Relaxed structures: In2AlGaAs3Sb

One point defect at a time was put into In2AlGaAs3Sb: As-on-In antisite (next to 2 As and 2 Sb); Sb vacancy; In-on-Sb antisite. The perfect cell has 32 atoms. Its lattice was held, and the atoms relaxed.

In2AlGaAs3Sb (Pm), relaxed in r2SCAN (VASP):
{"group": "Pm", "cell": {"a": 7.376, "b": 4.227, "c": 7.39, "beta": 109.63}, "sites": [["Al", "1b", 0.507, 0.5, 0.0166], ["As", "1a", 0.3834, 0, 0.1131], ["As", "1a", 0.8846, 0, 0.6157], ["As", "1b", 0.865, 0.5, 0.1359], ["Ga", "1b", 0.9873, 0.5, 0.4942], ["In", "1a", 0.5091, 0, 0.4882], ["In", "1a", 0.9981, 0, 0.9997], ["Sb", "1b", 0.3654, 0.5, 0.6366]]}

A neutral As-on-In antisite (next to 2 As and 2 Sb) in In2AlGaAs3Sb (Pm), 32-atom cell, relaxed in r2SCAN (VASP):
32
Lattice="0 -8.5083 -0.0084 8.4536 -4.2482 6.0296 -8.4536 -4.2482 6.0296" pbc="T T T"
In 0 -8.516 0.018
As -2.112 -8.501 1.642
As 2.112 -8.501 1.642
Sb -2.148 -4.245 1.623
Sb 2.148 -4.245 1.623
Al -2.117 -10.541 3.066
Al 2.117 -10.541 3.066
Ga -2.117 -6.447 3.062
Ga 2.117 -6.447 3.062
As -4.235 -10.657 4.379
As 0 -10.699 4.375
As 4.235 -10.657 4.379
As -4.235 -6.363 4.396
As 4.235 -6.363 4.396
As 0 -6.333 4.41
In -4.183 -8.514 5.887
As 0 -8.507 5.85
In 4.183 -8.514 5.887
In -4.239 -12.763 6.034
In 4.239 -12.763 6.034
In 0 -12.759 6.063
Sb -2.03 -8.494 7.633
Sb 2.03 -8.494 7.633
As -2.121 -12.753 7.659
As 2.121 -12.753 7.659
Al -2.091 -14.777 9.096
Al 2.091 -14.777 9.096
Ga -2.088 -10.712 9.087
Ga 2.088 -10.712 9.087
As 0 -14.892 10.439
As 0 -10.626 10.455
In 0 -12.763 11.96

A neutral As-on-In antisite (next to 2 As and 2 Sb) in In2AlGaAs3Sb (Pm), 32-atom cell, relaxed in LDA (VASP):
32
Lattice="0 -8.4242 -0.0055 8.3714 -4.2082 5.9547 -8.3714 -4.2082 5.9547" pbc="T T T"
In 0 -8.433 0.02
As -2.092 -8.406 1.617
As 2.092 -8.406 1.617
Sb -2.124 -4.201 1.607
Sb 2.124 -4.201 1.607
Al -2.099 -10.427 3.035
Al 2.099 -10.427 3.035
Ga -2.098 -6.38 3.025
Ga 2.098 -6.38 3.025
As -4.198 -10.561 4.335
As 0 -10.587 4.344
As 4.198 -10.561 4.335
As -4.194 -6.302 4.342
As 0 -6.261 4.346
As 4.194 -6.302 4.342
In -4.147 -8.433 5.816
As 0 -8.42 5.77
In 4.147 -8.433 5.816
In 0 -12.638 5.998
In -4.198 -4.218 5.966
In 4.198 -4.218 5.966
Sb -2.013 -8.428 7.536
Sb 2.013 -8.428 7.536
As -2.104 -12.626 7.56
As 2.104 -12.626 7.56
Al -2.069 -14.641 8.981
Al 2.069 -14.641 8.981
Ga -2.068 -10.612 8.978
Ga 2.068 -10.612 8.978
As 0 -14.756 10.319
As 0 -10.524 10.326
In 0 -12.641 11.812

A neutral Sb vacancy in In2AlGaAs3Sb (Pm), 32-atom cell, spin-polarized, relaxed in r2SCAN (VASP):
31
Lattice="0 -8.5083 -0.0084 8.4536 -4.2482 6.0296 -8.4536 -4.2482 6.0296" pbc="T T T"
In 0.02 -0.038 0.028
As -2.119 -8.5 1.609
As 2.113 -8.515 1.648
Sb 2.113 -4.264 1.553
Al -2.088 -10.536 3.039
Al 2.113 -10.589 3.052
Ga -2.09 -6.454 3.051
Ga 2.113 -6.428 3.051
As -4.216 -10.667 4.381
As 0.023 -10.607 4.42
As 4.204 -10.607 4.42
As 0.028 -6.456 4.434
As 4.199 -6.456 4.434
As -4.225 -6.365 4.37
In -4.102 -8.499 5.91
In -0.034 -4.282 5.961
In 4.26 -4.282 5.961
In 0.619 -8.541 6.075
In 3.608 -8.541 6.075
In -4.247 -4.286 6.057
As 2.113 -12.756 7.562
As -2.108 -12.748 7.638
Sb -1.845 -8.501 7.596
Sb 6.072 -8.501 7.596
Ga 2.113 -10.698 9.012
Al -2.138 -14.784 9.068
Ga -2.137 -10.702 9.081
Al 2.113 -14.465 9.278
As -0.011 -14.915 10.41
As -0.002 -10.614 10.399
In -0.125 -12.748 11.94

A neutral Sb vacancy in In2AlGaAs3Sb (Pm), 32-atom cell, spin-polarized, relaxed in LDA (VASP) (doubtful):
31
Lattice="0 -8.4242 -0.0055 8.3714 -4.2082 5.9547 -8.3714 -4.2082 5.9547" pbc="T T T"
In 0.019 -0.034 0.018
Sb 2.093 -4.229 1.548
As -2.097 -8.41 1.58
As 2.093 -8.426 1.62
Al 2.093 -10.475 3.031
Al -2.045 -10.428 3.009
Ga -2.051 -6.396 3.02
Ga 2.093 -6.38 3.028
As -4.172 -10.574 4.315
As -4.195 -6.288 4.286
As 0.032 -10.479 4.408
As 4.154 -10.479 4.408
As 0.037 -6.423 4.41
As 4.149 -6.423 4.41
In -4.096 -8.415 5.802
In -0.03 -4.243 5.879
In 4.216 -4.243 5.879
In -4.204 -4.242 5.972
In 0.62 -8.464 6.094
In 3.565 -8.464 6.094
As -2.088 -12.618 7.535
As 2.093 -12.609 7.451
Sb -1.868 -8.424 7.495
Sb 6.053 -8.424 7.495
Ga 2.093 -10.553 8.846
Al -2.14 -14.636 8.963
Ga -2.135 -10.604 8.975
Al 2.093 -14.39 9.094
As 0.009 -10.496 10.241
As -0.014 -14.782 10.269
In -0.09 -12.623 11.757

A neutral In-on-Sb antisite in In2AlGaAs3Sb (Pm), 32-atom cell, relaxed in r2SCAN (VASP):
32
Lattice="0 -8.5083 -0.0084 8.4536 -4.2482 6.0296 -8.4536 -4.2482 6.0296" pbc="T T T"
In -0.006 -8.515 0.01
Sb 2.113 -4.252 1.52
As -2.128 -8.507 1.628
As 2.113 -8.509 1.626
Al 2.113 -10.598 2.99
Ga 2.113 -6.406 2.981
Al -2.182 -10.538 3.062
Ga -2.187 -6.459 3.052
As -0.004 -10.725 4.306
As 4.231 -10.725 4.306
As -0.004 -6.328 4.323
As 4.23 -6.328 4.323
As -4.206 -10.586 4.484
As -4.222 -6.412 4.471
In 0.384 -8.532 5.681
In 3.843 -8.532 5.681
In -4.22 -12.763 6.04
In -4.018 -8.493 6.012
In 8.245 -8.493 6.012
In 0.012 -4.273 6.046
In 4.215 -4.273 6.046
Sb -1.735 -8.497 7.639
Sb 5.962 -8.497 7.639
As -2.099 -12.755 7.657
As 2.113 -12.753 7.667
In 2.113 -8.45 8.004
Al -2.045 -14.786 9.091
Ga 2.113 -10.754 9.115
Ga -2.04 -10.707 9.081
Al 2.113 -14.67 9.209
As -0.02 -14.834 10.513
As -0.005 -10.661 10.501

A neutral In-on-Sb antisite in In2AlGaAs3Sb (Pm), 32-atom cell, relaxed in LDA (VASP):
32
Lattice="0 -8.4242 -0.0055 8.3714 -4.2082 5.9547 -8.3714 -4.2082 5.9547" pbc="T T T"
In -0.003 -8.433 0.008
Sb 2.093 -4.216 1.497
As -2.103 -8.414 1.599
As 2.093 -8.417 1.603
Ga 2.093 -6.342 2.946
Al 2.093 -10.492 2.957
Al -2.161 -10.431 3.023
Ga -2.165 -6.395 3.013
As -0.006 -10.624 4.262
As 4.192 -10.624 4.262
As -0.005 -6.27 4.271
As 4.191 -6.27 4.271
As -4.168 -10.484 4.437
As -4.183 -6.355 4.417
In 0.406 -8.451 5.619
In 3.779 -8.451 5.619
In -4.183 -12.641 5.963
In -3.966 -8.411 5.951
In 8.152 -8.411 5.951
In 0.007 -4.234 5.964
In 4.179 -4.234 5.964
Sb -1.696 -8.419 7.545
Sb 5.881 -8.419 7.545
As -2.082 -12.623 7.553
As 2.093 -12.621 7.553
In 2.093 -8.373 7.917
Al -2.025 -14.639 8.978
Ga 2.093 -10.659 9.012
Ga -2.021 -10.603 8.967
Al 2.093 -14.515 9.098
As -0.017 -14.692 10.392
As -0.003 -10.563 10.372
